Relaxed structures: Ca3PdCu

Films of Ca3PdCu with (010) faces were cut to different thicknesses. Each has the bulk's composition, and bare surfaces. Indices refer to the conventional cell of the ordered crystal (P21/m). The in-plane lattice was held at the bulk's, and all atoms relaxed.

Ca3PdCu (P21/m), relaxed in optB88-vdW (SIESTA):
{"group": "P2_1/m", "cell": {"a": 7.861, "b": 4.197, "c": 8.265, "beta": 111.2}, "sites": [["Ca", "2e", 0.0857, 0.75, 0.2226], ["Ca", "2e", 0.3156, 0.75, 0.9297], ["Ca", "2e", 0.3665, 0.25, 0.5931], ["Cu", "2e", 0.0515, 0.75, 0.5725], ["Pd", "2e", 0.3533, 0.25, 0.1929]]}

The (010) surface of Ca3PdCu (P21/m), 4.2 Å film, relaxed in r2SCAN (our DFT code):
10
Lattice="8.3372 -0.0092 0 -2.8228 7.3735 0 0 0 15.0858" pbc="T T F"
Ca 6.393 2.922 6.034
Ca 2.044 4.905 6.489
Cu 4.566 0.577 6.627
Ca -1.309 7.234 6.565
Pd 4.997 4.938 7.518
Pd 0.517 2.427 7.568
Ca 6.823 0.13 8.521
Cu 0.948 6.787 8.459
Ca 3.47 2.46 8.596
Ca -0.879 4.443 9.052

The (010) surface of Ca3PdCu (P21/m), 4.2 Å film, relaxed in PBEsol (our DFT code):
10
Lattice="8.2314 -0.0015 0 -2.7803 7.2695 0 0 0 15.0858" pbc="T T F"
Ca 6.328 2.892 6.039
Ca 2.026 4.841 6.503
Cu 4.514 0.585 6.623
Ca -1.286 7.114 6.578
Pd 4.931 4.874 7.516
Pd 0.52 2.394 7.57
Ca 6.737 0.154 8.508
Cu 0.937 6.683 8.463
Ca 3.425 2.427 8.583
Ca -0.877 4.376 9.047

The (010) surface of Ca3PdCu (P21/m), 4.2 Å film, relaxed in optB88-vdW (SIESTA):
10
Lattice="8.264 -0.0312 0 -2.8175 7.3378 0 0 0 15.0858" pbc="T T F"
Ca 6.36 2.905 6.033
Ca 1.978 4.856 6.525
Cu 4.525 0.557 6.566
Ca -1.315 7.158 6.585
Pd 4.932 4.911 7.504
Pd 0.515 2.395 7.582
Ca 6.762 0.148 8.5
Cu 0.922 6.75 8.519
Ca 3.468 2.451 8.561
Ca -0.914 4.402 9.053

The (010) surface of Ca3PdCu (P21/m), 6.3 Å film, relaxed in r2SCAN (our DFT code):
15
Lattice="8.3372 -0.0092 0 -2.8228 7.3735 0 0 0 17.1716" pbc="T T F"
Ca 5.876 2.926 5.575
Ca 1.562 0.121 6.625
Cu 4.584 0.38 6.61
Ca 2.127 4.711 6.598
Pd 4.976 5.002 7.236
Ca 6.807 0.156 8.586
Pd 1.029 2.296 8.586
Ca 3.911 2.426 8.586
Ca -0.934 4.312 8.586
Cu 0.954 6.698 8.586
Pd 4.976 5.002 9.936
Ca 1.562 0.121 10.547
Cu 4.584 0.38 10.562
Ca 2.127 4.711 10.574
Ca 5.876 2.926 11.597

The (010) surface of Ca3PdCu (P21/m), 6.3 Å film, relaxed in PBEsol (our DFT code):
15
Lattice="8.2314 -0.0015 0 -2.7803 7.2695 0 0 0 17.1716" pbc="T T F"
Ca 5.809 2.896 5.6
Cu 4.539 0.385 6.605
Ca 2.093 4.638 6.632
Ca 1.538 0.105 6.652
Pd 4.911 4.954 7.24
Ca 6.716 0.173 8.586
Pd 1.033 2.259 8.586
Ca 3.885 2.398 8.586
Ca -0.928 4.245 8.586
Cu 0.937 6.605 8.586
Pd 4.911 4.954 9.932
Ca 1.538 0.105 10.52
Ca 2.093 4.638 10.54
Cu 4.539 0.385 10.567
Ca 5.809 2.896 11.572

The (010) surface of Ca3PdCu (P21/m), 6.3 Å film, relaxed in optB88-vdW (SIESTA):
15
Lattice="8.264 -0.0312 0 -2.8175 7.3378 0 0 0 17.1716" pbc="T T F"
Ca 5.951 2.879 5.633
Cu 4.557 0.38 6.547
Ca 2.032 4.638 6.63
Ca 1.527 0.102 6.654
Pd 4.899 4.987 7.188
Ca 6.738 0.133 8.586
Pd 0.974 2.279 8.586
Ca 3.896 2.427 8.586
Ca -0.981 4.322 8.586
Cu 0.907 6.659 8.586
Pd 4.899 4.987 9.984
Ca 1.527 0.102 10.517
Ca 2.032 4.638 10.542
Cu 4.557 0.38 10.624
Ca 5.951 2.879 11.538

The (010) surface of Ca3PdCu (P21/m), 8.3 Å film, relaxed in r2SCAN (our DFT code):
20
Lattice="8.3372 -0.0092 0 -2.8228 7.3735 0 0 0 19.2574" pbc="T T F"
Ca 6.526 2.581 6.08
Ca 1.548 0.469 6.505
Ca 1.732 4.734 6.539
Cu 4.56 0.418 6.633
Pd 4.818 4.879 6.768
Pd 0.389 2.522 8.201
Ca 3.882 2.661 8.597
Ca -1.369 4.964 8.59
Ca 3.918 6.907 8.58
Cu 0.853 6.954 8.601
Cu 4.661 0.411 10.657
Ca 1.596 0.457 10.678
Ca 6.884 2.4 10.667
Ca 1.632 4.703 10.661
Pd 5.126 4.842 11.057
Pd 0.696 2.486 12.489
Cu 0.954 6.946 12.625
Ca 3.782 2.63 12.719
Ca 3.967 6.895 12.752
Ca -1.012 4.784 13.177

The (010) surface of Ca3PdCu (P21/m), 8.3 Å film, relaxed in PBEsol (our DFT code):
20
Lattice="8.2314 -0.0015 0 -2.7803 7.2695 0 0 0 19.2574" pbc="T T F"
Ca 6.497 2.561 6.14
Ca 1.534 0.422 6.543
Cu 4.543 0.434 6.646
Ca 1.736 4.684 6.573
Pd 4.795 4.836 6.791
Pd 0.449 2.491 8.254
Ca 3.831 2.635 8.602
Ca -1.331 4.895 8.622
Ca 3.883 6.809 8.608
Cu 0.85 6.853 8.603
Ca 1.569 0.459 10.649
Ca 6.782 2.373 10.635
Cu 4.601 0.415 10.654
Ca 1.62 4.633 10.655
Pd 5.002 4.777 11.004
Pd 0.657 2.432 12.467
Cu 0.908 6.834 12.611
Ca 3.715 2.584 12.684
Ca 3.917 6.846 12.714
Ca -1.046 4.707 13.117

The (010) surface of Ca3PdCu (P21/m), 8.3 Å film, relaxed in optB88-vdW (SIESTA):
20
Lattice="8.264 -0.0312 0 -2.8175 7.3378 0 0 0 19.2574" pbc="T T F"
Ca 6.558 2.581 6.143
Ca 1.512 0.393 6.55
Cu 4.564 0.444 6.593
Ca 1.705 4.704 6.587
Pd 4.827 4.902 6.732
Pd 0.445 2.505 8.27
Ca 3.85 2.67 8.592
Ca -1.36 4.945 8.632
Ca 3.885 6.846 8.606
Cu 0.83 6.898 8.585
Ca 6.806 2.361 10.626
Cu 4.617 0.409 10.673
Ca 1.561 0.461 10.651
Ca 1.596 4.636 10.666
Pd 5.001 4.802 10.988
Pd 0.62 2.405 12.525
Ca 3.741 2.603 12.671
Cu 0.882 6.862 12.664
Ca 3.934 6.913 12.708
Ca -1.112 4.725 13.115
